Relaxed structures: Ca2LaY

In Ca2LaY, every Y atom was replaced by Sc or Lu. Each began in the structure of Ca2LaY, and the atoms and the lattice relaxed within its symmetry.

Ca2LaY (P4mm), relaxed in LDA (VASP):
{"group": "P4mm", "cell": {"a": 3.637, "c": 10.383}, "sites": [["Ca", "1a", 0, 0, 0.0004], ["Ca", "1b", 0.5, 0.5, 0.2717], ["La", "1a", 0, 0, 0.5317], ["Y", "1b", 0.5, 0.5, 0.7521]]}

Ca2LaY (P4mm), relaxed in r2SCAN+D3(BJ) (our DFT code):
{"group": "P4mm", "cell": {"a": 3.801, "c": 10.551}, "sites": [["Ca", "1a", 0, 0, 0], ["Ca", "1b", 0.5, 0.5, 0.2694], ["La", "1a", 0, 0, 0.5337], ["Y", "1b", 0.5, 0.5, 0.7529]]}

Ca2LaY (P4mm), relaxed in rMS-RPBEl (VASP):
{"group": "P4mm", "cell": {"a": 3.842, "c": 10.922}, "sites": [["Ca", "1a", 0, 0, 0.9986], ["Ca", "1b", 0.5, 0.5, 0.2719], ["La", "1a", 0, 0, 0.5349], ["Y", "1b", 0.5, 0.5, 0.7505]]}

Ca2LaY (P4mm), relaxed in HISS (our DFT code):
{"group": "P4mm", "cell": {"a": 3.933, "c": 10.605}, "sites": [["Ca", "1a", 0, 0, 0.9974], ["Ca", "1b", 0.5, 0.5, 0.269], ["La", "1a", 0, 0, 0.5365], ["Y", "1b", 0.5, 0.5, 0.753]]}

Ca2LaY (P4mm), relaxed in HSE06 (our DFT code):
{"group": "P4mm", "cell": {"a": 3.879, "c": 10.603}, "sites": [["Ca", "1a", 0, 0, 0.9982], ["Ca", "1b", 0.5, 0.5, 0.2701], ["La", "1a", 0, 0, 0.5351], ["Y", "1b", 0.5, 0.5, 0.7525]]}

Ca2LaY (P4mm), relaxed in WC (SIESTA):
{"group": "P4mm", "cell": {"a": 3.695, "c": 10.576}, "sites": [["Ca", "1a", 0, 0, 0.0004], ["Ca", "1b", 0.5, 0.5, 0.2705], ["La", "1a", 0, 0, 0.5311], ["Y", "1b", 0.5, 0.5, 0.7541]]}

Ca2LaSc (P4mm), relaxed in PBEsol (our DFT code):
{"group": "P4mm", "cell": {"a": 3.706, "c": 9.981}, "sites": [["Ca", "1a", 0, 0, 0.9852], ["Ca", "1b", 0.5, 0.5, 0.272], ["La", "1a", 0, 0, 0.5469], ["Sc", "1b", 0.5, 0.5, 0.752]]}

Ca2LaSc (P4mm), relaxed in LDA (VASP):
{"group": "P4mm", "cell": {"a": 3.623, "c": 9.85}, "sites": [["Ca", "1a", 0, 0, 0.9866], ["Ca", "1b", 0.5, 0.5, 0.2722], ["La", "1a", 0, 0, 0.5454], ["Sc", "1b", 0.5, 0.5, 0.7518]]}

Ca2LaSc (P4mm), relaxed in r2SCAN+D3(BJ) (our DFT code):
{"group": "P4mm", "cell": {"a": 3.825, "c": 9.768}, "sites": [["Ca", "1a", 0, 0, 0.9818], ["Ca", "1b", 0.5, 0.5, 0.2677], ["La", "1a", 0, 0, 0.5512], ["Sc", "1b", 0.5, 0.5, 0.7554]]}

Ca2LaSc (P4mm), relaxed in rMS-RPBEl (VASP):
{"group": "P4mm", "cell": {"a": 3.898, "c": 10.016}, "sites": [["Ca", "1a", 0, 0, 0.9793], ["Ca", "1b", 0.5, 0.5, 0.2715], ["La", "1a", 0, 0, 0.5529], ["Sc", "1b", 0.5, 0.5, 0.7522]]}

Ca2LaSc (P4mm), relaxed in HISS (our DFT code):
{"group": "P4mm", "cell": {"a": 3.943, "c": 9.821}, "sites": [["Ca", "1a", 0, 0, 0.9761], ["Ca", "1b", 0.5, 0.5, 0.2655], ["La", "1a", 0, 0, 0.5563], ["Sc", "1b", 0.5, 0.5, 0.7582]]}

Ca2LaSc (P4mm), relaxed in HSE06 (our DFT code):
{"group": "P4mm", "cell": {"a": 3.916, "c": 9.778}, "sites": [["Ca", "1a", 0, 0, 0.9769], ["Ca", "1b", 0.5, 0.5, 0.267], ["La", "1a", 0, 0, 0.5551], ["Sc", "1b", 0.5, 0.5, 0.7569]]}

Ca2LaSc (P4mm), relaxed in WC (SIESTA):
{"group": "P4mm", "cell": {"a": 3.701, "c": 9.949}, "sites": [["Ca", "1a", 0, 0, 0.9862], ["Ca", "1b", 0.5, 0.5, 0.271], ["La", "1a", 0, 0, 0.5451], ["Sc", "1b", 0.5, 0.5, 0.7537]]}

Ca2LaLu (P4mm), relaxed in PBEsol (our DFT code):
{"group": "P4mm", "cell": {"a": 3.7, "c": 10.339}, "sites": [["Ca", "1a", 0, 0, 0.994], ["Ca", "1b", 0.5, 0.5, 0.2722], ["La", "1a", 0, 0, 0.5384], ["Lu", "1b", 0.5, 0.5, 0.7515]]}

Ca2LaLu (P4mm), relaxed in LDA (VASP):
{"group": "P4mm", "cell": {"a": 3.622, "c": 10.163}, "sites": [["Ca", "1a", 0, 0, 0.9944], ["Ca", "1b", 0.5, 0.5, 0.272], ["La", "1a", 0, 0, 0.5377], ["Lu", "1b", 0.5, 0.5, 0.7519]]}

Ca2LaLu (P4mm), relaxed in r2SCAN+D3(BJ) (our DFT code):
{"group": "P4mm", "cell": {"a": 3.801, "c": 10.233}, "sites": [["Ca", "1a", 0, 0, 0.9925], ["Ca", "1b", 0.5, 0.5, 0.269], ["La", "1a", 0, 0, 0.5413], ["Lu", "1b", 0.5, 0.5, 0.7532]]}

Ca2LaLu (P4mm), relaxed in HISS (our DFT code):
{"group": "P4mm", "cell": {"a": 3.956, "c": 10.252}, "sites": [["Ca", "1a", 0, 0, 0.9894], ["Ca", "1b", 0.5, 0.5, 0.2686], ["La", "1a", 0, 0, 0.5446], ["Lu", "1b", 0.5, 0.5, 0.7534]]}

Ca2LaLu (P4mm), relaxed in HSE06 (our DFT code):
{"group": "P4mm", "cell": {"a": 3.9, "c": 10.308}, "sites": [["Ca", "1a", 0, 0, 0.9914], ["Ca", "1b", 0.5, 0.5, 0.2697], ["La", "1a", 0, 0, 0.5422], ["Lu", "1b", 0.5, 0.5, 0.7528]]}

Ca2LaLu (P4mm), relaxed in WC (SIESTA):
{"group": "P4mm", "cell": {"a": 3.682, "c": 10.364}, "sites": [["Ca", "1a", 0, 0, 0.9949], ["Ca", "1b", 0.5, 0.5, 0.2709], ["La", "1a", 0, 0, 0.5362], ["Lu", "1b", 0.5, 0.5, 0.7541]]}

Ca2LaSc (P4mm), held on the lattice of Ca2LaY, relaxed in r2SCAN (our DFT code):
{"group": "P4mm", "cell": {"a": 3.83, "c": 10.669}, "sites": [["Ca", "1a", 0, 0, 0.9802], ["Ca", "1b", 0.5, 0.5, 0.2708], ["La", "1a", 0, 0, 0.5526], ["Sc", "1b", 0.5, 0.5, 0.7524]]}

Ca2LaSc (P4mm), held on the lattice of Ca2LaY, relaxed in PBEsol (our DFT code):
{"group": "P4mm", "cell": {"a": 3.709, "c": 10.566}, "sites": [["Ca", "1a", 0, 0, 0.9839], ["Ca", "1b", 0.5, 0.5, 0.2743], ["La", "1a", 0, 0, 0.5476], ["Sc", "1b", 0.5, 0.5, 0.7502]]}

Ca2LaSc (P4mm), held on the lattice of Ca2LaY, relaxed in LDA (VASP):
{"group": "P4mm", "cell": {"a": 3.637, "c": 10.382}, "sites": [["Ca", "1a", 0, 0, 0.9849], ["Ca", "1b", 0.5, 0.5, 0.2745], ["La", "1a", 0, 0, 0.5466], ["Sc", "1b", 0.5, 0.5, 0.7501]]}

Ca2LaSc (P4mm), held on the lattice of Ca2LaY, relaxed in r2SCAN+D3(BJ) (our DFT code):
{"group": "P4mm", "cell": {"a": 3.8, "c": 10.555}, "sites": [["Ca", "1a", 0, 0, 0.9814], ["Ca", "1b", 0.5, 0.5, 0.2704], ["La", "1a", 0, 0, 0.5516], ["Sc", "1b", 0.5, 0.5, 0.7527]]}

Ca2LaSc (P4mm), held on the lattice of Ca2LaY, relaxed in rMS-RPBEl (VASP):
{"group": "P4mm", "cell": {"a": 3.842, "c": 10.922}, "sites": [["Ca", "1a", 0, 0, 0.9802], ["Ca", "1b", 0.5, 0.5, 0.2735], ["La", "1a", 0, 0, 0.5522], ["Sc", "1b", 0.5, 0.5, 0.7501]]}

Ca2LaSc (P4mm), held on the lattice of Ca2LaY, relaxed in HISS (our DFT code):
{"group": "P4mm", "cell": {"a": 3.934, "c": 10.604}, "sites": [["Ca", "1a", 0, 0, 0.9731], ["Ca", "1b", 0.5, 0.5, 0.2705], ["La", "1a", 0, 0, 0.5586], ["Sc", "1b", 0.5, 0.5, 0.7537]]}

Ca2LaSc (P4mm), held on the lattice of Ca2LaY, relaxed in HSE06 (our DFT code):
{"group": "P4mm", "cell": {"a": 3.878, "c": 10.606}, "sites": [["Ca", "1a", 0, 0, 0.9756], ["Ca", "1b", 0.5, 0.5, 0.2716], ["La", "1a", 0, 0, 0.556], ["Sc", "1b", 0.5, 0.5, 0.7529]]}

Ca2LaSc (P4mm), held on the lattice of Ca2LaY, relaxed in WC (SIESTA):
{"group": "P4mm", "cell": {"a": 3.695, "c": 10.577}, "sites": [["Ca", "1a", 0, 0, 0.9856], ["Ca", "1b", 0.5, 0.5, 0.2724], ["La", "1a", 0, 0, 0.5457], ["Sc", "1b", 0.5, 0.5, 0.7523]]}
